Relaxed structures: RbF

A uniaxial stress strained RbF along [110]. Positive strain is tensile. The atoms and the rest of the lattice relaxed, so that the only stress is the imposed one.

RbF (Fm-3m), -2% uniaxial strain along [110], relaxed in PBEsol (Quantum ESPRESSO):
{"group": "Immm", "cell": {"a": 3.886, "b": 4.008, "c": 5.619}, "sites": [["F", "2c", 0, 0, 0.5], ["Rb", "2a", 0, 0, 0]]}

RbF (Fm-3m), -1% uniaxial strain along [110], relaxed in PBEsol (Quantum ESPRESSO):
{"group": "Immm", "cell": {"a": 3.926, "b": 3.984, "c": 5.612}, "sites": [["F", "2c", 0, 0, 0.5], ["Rb", "2a", 0, 0, 0]]}

RbF (Fm-3m), +1% uniaxial strain along [110], relaxed in PBEsol (Quantum ESPRESSO):
{"group": "Immm", "cell": {"a": 3.943, "b": 4.005, "c": 5.6}, "sites": [["F", "2c", 0, 0, 0.5], ["Rb", "2a", 0, 0, 0]]}

RbF (Fm-3m), +2% uniaxial strain along [110], relaxed in PBEsol (Quantum ESPRESSO):
{"group": "Immm", "cell": {"a": 3.925, "b": 4.045, "c": 5.595}, "sites": [["F", "2c", 0, 0, 0.5], ["Rb", "2a", 0, 0, 0]]}

RbF (Fm-3m), +2% uniaxial strain along [110], other dimensions held, relaxed in PBEsol (Quantum ESPRESSO):
{"group": "Immm", "cell": {"a": 3.966, "b": 4.045, "c": 5.608}, "sites": [["F", "2c", 0, 0, 0.5], ["Rb", "2a", 0, 0, 0]]}
